Crystal record: BaB2MnO6 (R-3c)

The starting structure is that of BaB2HfO6 (R3c), with Hf replaced by Mn.

Method
VASP relaxed the atoms and the lattice in PBE+U, with PBE PAW potentials (B, O, Mn_pv, Ba_sv_GW), a 520 eV cutoff, Gaussian smearing of 0.05 eV, U = 3.9 eV on Mn d and 5×5×5 k-points along the computed cell's own vectors. r2SCAN was run once at that geometry, with no U, from the same starting spins. The spins are collinear and spin–orbit coupling is left out, so no moment has an orbital part. An atom's moment is the part within a sphere round it, so the atoms' moments needn't add up to the cell's. In a test, such moments on V to Ni lay typically 0.2 to 0.4 μB from measured ordered moments. In a test, a search of spin orders like the one below ended with antiparallel spins for three in four known antiferromagnets, and with parallel ones for seven in eight ferromagnets.

Computing times, on virtual CPUs of a shared Intel Xeon server
Method | k-points | Work | Runs | Total CPU time
PBE+U (VASP) | 5×5×5 | 1 cell of 20 atoms, relaxed | 3 | 46 min
r2SCAN (VASP) | 5×5×5 | 1 cell of 20 atoms, fixed geometry | 1 | 52 min
A total includes any relaxation, mostly from another method's geometry, and further runs for band edges, spin states, other properties or references, whose cells and meshes can differ.

The PBE+U formation energy is against the pure elements, each relaxed by the same method but with no U on Mn. It includes the fitted corrections of Wang et al. (2021) that the Materials Project uses: −0.687 eV for each O and −1.668 eV for each Mn. In a test on known compounds, such values lay typically 0.05 eV per atom from measured enthalpies, and over 0.18 in one case of ten. It doesn't show whether the crystal is stable against other compounds.

Structure
The crystal is trigonal, R-3c (No. 167, hexagonal axes), with a = 4.913 Å, c = 34.920 Å. These and the sites are of the conventional cell, and the computed one has 20 atoms.

Element | Site | Position | Spin moment in PBE+U (μB) | Spin moment in r2SCAN (μB)
B | 12c | 0, 0, 0.1373 | 0.01 | 0.01
O | 36f | 0.4259, 0.0240, 0.1990 | −0.04 | −0.01
Mn | 6b | 0, 0, 0 | 3.19 | 2.93
Ba | 6a | 0, 0, 1/4 | 0.00 | 0.00

Results
Net spin moment of the 20-atom cell: PBE+U gives 6.00 μB, r2SCAN gives 6.01 μB
Formation energy: PBE+U gives −2.708 eV/atom
Volume: PBE+U gives 12.17 Å³ per atom

In PBE+U the state given has parallel spins, and a gap at the computed k-points. Its spins started with sizes of 5 μB on Mn. The crystal was first relaxed from a start with parallel spins, and one other pattern of signs was then tried at that geometry. The first state is the one given. The other had antiparallel spins that cancel, and lay within 1 meV per atom of Mn of it, above or below. So small a difference leaves the true order open. The relaxation kept the symmetry of the atoms and their starting spins. Any distortions of under 0.02 Å were then averaged out. The crystal started in the space group R3c and ended in R-3c.